Relaxed structures: BaTiAs2O8

In BaTiAs2O8, every Ba atom was replaced by Ca or Pb. Each began in the structure of BaTiAs2O8, and the atoms and the lattice relaxed within its symmetry.

BaTiAs2O8 (C2/m), relaxed in HSE06 (VASP):
{"group": "C2/m", "cell": {"a": 8.471, "b": 5.441, "c": 7.841, "beta": 93.64}, "sites": [["As", "4i", 0.1341, 0.5, 0.2943], ["Ba", "2a", 0, 0, 0], ["O", "4i", 0.1912, 0.5, 0.0954], ["O", "4i", 0.221, 0, 0.5487], ["O", "8j", 0.0196, 0.2469, 0.3191], ["Ti", "2c", 0, 0, 0.5]]}

BaTiAs2O8 (C2/m), relaxed in PBEsol (GPAW):
{"group": "C2/m", "cell": {"a": 8.386, "b": 5.465, "c": 7.788, "beta": 94.33}, "sites": [["As", "4i", 0.1297, 0.5, 0.2935], ["Ba", "2a", 0, 0, 0], ["O", "4i", 0.1892, 0.5, 0.0919], ["O", "4i", 0.2263, 0, 0.5396], ["O", "8j", 0.011, 0.2455, 0.3155], ["Ti", "2c", 0, 0, 0.5]]}

BaTiAs2O8 (C2/m), relaxed in LDA (VASP):
{"group": "C2/m", "cell": {"a": 8.204, "b": 5.424, "c": 7.644, "beta": 94.82}, "sites": [["As", "4i", 0.126, 0.5, 0.2918], ["Ba", "2a", 0, 0, 0], ["O", "4i", 0.1877, 0.5, 0.0888], ["O", "4i", 0.2298, 0, 0.5359], ["O", "8j", 0.0061, 0.2449, 0.3135], ["Ti", "2c", 0, 0, 0.5]]}

CaTiAs2O8 (C2/m), relaxed in PBEsol (GPAW):
{"group": "C2/m", "cell": {"a": 8.177, "b": 5.506, "c": 7.02, "beta": 91.03}, "sites": [["As", "4i", 0.1385, 0.5, 0.2719], ["Ca", "2a", 0, 0, 0], ["O", "4i", 0.2198, 0.5, 0.0556], ["O", "4i", 0.2305, 0, 0.5355], ["O", "8j", 0.0165, 0.2437, 0.2928], ["Ti", "2c", 0, 0, 0.5]]}

CaTiAs2O8 (C2/m), relaxed in r2SCAN (VASP):
{"group": "C2/m", "cell": {"a": 8.138, "b": 5.501, "c": 7.045, "beta": 91.43}, "sites": [["As", "4i", 0.1364, 0.5, 0.2721], ["Ca", "2a", 0, 0, 0], ["O", "4i", 0.2156, 0.5, 0.058], ["O", "4i", 0.2314, 0, 0.5384], ["O", "8j", 0.0166, 0.2449, 0.2939], ["Ti", "2c", 0, 0, 0.5]]}

PbTiAs2O8 (C2/m), unstable to distortion according to a learned potential, relaxed in PBEsol (GPAW):
{"group": "C2/m", "cell": {"a": 8.287, "b": 5.491, "c": 7.403, "beta": 92.78}, "sites": [["As", "4i", 0.1339, 0.5, 0.2808], ["O", "4i", 0.2008, 0.5, 0.0704], ["O", "4i", 0.2277, 0, 0.5406], ["O", "8j", 0.0138, 0.2452, 0.3054], ["Pb", "2a", 0, 0, 0], ["Ti", "2c", 0, 0, 0.5]]}

PbTiAs2O8 (C2/m), unstable to distortion according to a learned potential, relaxed in r2SCAN (VASP):
{"group": "C2/m", "cell": {"a": 8.265, "b": 5.482, "c": 7.453, "beta": 93.11}, "sites": [["As", "4i", 0.1325, 0.5, 0.2827], ["O", "4i", 0.1983, 0.5, 0.0755], ["O", "4i", 0.2284, 0, 0.5423], ["O", "8j", 0.0142, 0.2467, 0.3073], ["Pb", "2a", 0, 0, 0], ["Ti", "2c", 0, 0, 0.5]]}

PbTiAs2O8 (C2/m), unstable to distortion according to a learned potential, relaxed in LDA (VASP):
{"group": "C2/m", "cell": {"a": 8.125, "b": 5.451, "c": 7.298, "beta": 93.4}, "sites": [["As", "4i", 0.1298, 0.5, 0.2795], ["O", "4i", 0.197, 0.5, 0.0678], ["O", "4i", 0.2309, 0, 0.5381], ["O", "8j", 0.0093, 0.2444, 0.3043], ["Pb", "2a", 0, 0, 0], ["Ti", "2c", 0, 0, 0.5]]}

PbTiAs2O8 (C2/m), held on the lattice of BaTiAs2O8, relaxed in HSE06 (VASP):
{"group": "C2/m", "cell": {"a": 8.47, "b": 5.441, "c": 7.842, "beta": 93.63}, "sites": [["As", "4i", 0.1376, 0.5, 0.2884], ["O", "4i", 0.2001, 0.5, 0.0911], ["O", "4i", 0.219, 0, 0.5524], ["O", "8j", 0.0236, 0.2456, 0.3143], ["Pb", "2a", 0, 0, 0], ["Ti", "2c", 0, 0, 0.5]]}

PbTiAs2O8 (C2/m), held on the lattice of BaTiAs2O8, relaxed in PBEsol (GPAW):
{"group": "C2/m", "cell": {"a": 8.386, "b": 5.465, "c": 7.788, "beta": 94.33}, "sites": [["As", "4i", 0.1335, 0.5, 0.285], ["O", "4i", 0.1977, 0.5, 0.0847], ["O", "4i", 0.224, 0, 0.5459], ["O", "8j", 0.0161, 0.2432, 0.3093], ["Pb", "2a", 0, 0, 0], ["Ti", "2c", 0, 0, 0.5]]}

PbTiAs2O8 (C2/m), held on the lattice of BaTiAs2O8, relaxed in r2SCAN (VASP):
{"group": "C2/m", "cell": {"a": 8.367, "b": 5.459, "c": 7.818, "beta": 94.51}, "sites": [["As", "4i", 0.1324, 0.5, 0.2869], ["O", "4i", 0.1955, 0.5, 0.0889], ["O", "4i", 0.2247, 0, 0.5472], ["O", "8j", 0.0165, 0.2451, 0.3112], ["Pb", "2a", 0, 0, 0], ["Ti", "2c", 0, 0, 0.5]]}
